La2Co2Sn (Cmce)

The starting structure is that of Ce2Ru2Al (Cmce), with Ru replaced by Co, Al replaced by Sn, and Ce replaced by La.

Method
VASP relaxed the atoms and the lattice in PBE, with PBE PAW potentials (Co, Sn_d, La), a 520 eV cutoff, Gaussian smearing of 0.1 eV and 5×5×4 k-points along the computed cell's own vectors. The spins are collinear and spin–orbit coupling is left out, so no moment has an orbital part. An atom's moment is the part within a sphere round it, so the atoms' moments needn't add up to the cell's.

Computing times, on virtual CPUs of a shared Intel Xeon server
Method | k-points | Work | Runs | Total CPU time
PBE (VASP) | 5×5×4 | 1 cell of 10 atoms, relaxed | 7 | 16 h
A total includes any relaxation, mostly from another method's geometry, and further runs for band edges, spin states, other properties or references, whose cells and meshes can differ.

The PBE formation energy is against the pure elements, each relaxed by the same method, and has no fitted corrections. In a test on known compounds, such values lay typically 0.05 eV per atom from measured enthalpies, and over 0.18 in one case of ten. It doesn't show whether the crystal is stable against other compounds.

Results
Net spin moment of the 10-atom cell: PBE gives 0.00 μB
Formation energy: PBE gives −0.278 eV/atom
Volume: PBE gives 22.13 Å³ per atom

In PBE the state given has no atom with a moment of 0.1 μB or more, and no gap or one of under 0.1 eV. Its spins started with sizes of 2.5 μB on Co. The crystal was first relaxed from a start with parallel spins, and two other patterns of signs were then tried at that geometry. Both ended with much the same moments as the first. An order that wasn't tried may lie lower. The relaxation kept the symmetry of the atoms and their starting spins. Any distortions of under 0.02 Å were then averaged out.

Structure
The crystal is orthorhombic (Cmce). Its 10-atom cell in JSON:
{"lattice_angstrom": [[2.9531, -5.2145, 0.0], [2.9531, 5.2145, 0.0], [0.0, 0.0, 7.1871]], "species": ["Co", "Co", "Co", "Co", "Sn", "Sn", "La", "La", "La", "La"], "fractional": [[0.3606, 0.1394, 0.75], [0.1394, 0.3606, 0.25], [0.6394, 0.8606, 0.25], [0.8606, 0.6394, 0.75], [0.5, 0.5, 0.5], [0.0, 0.0, 0.0], [0.835, 0.165, 0.5804], [0.165, 0.835, 0.4196], [0.665, 0.335, 0.0804], [0.335, 0.665, 0.9196]]}

Spin moments in μB, in the same order of atoms:
PBE: 0.00 0.00 0.00 0.00 0.00 0.00 0.00 0.00 0.00 0.00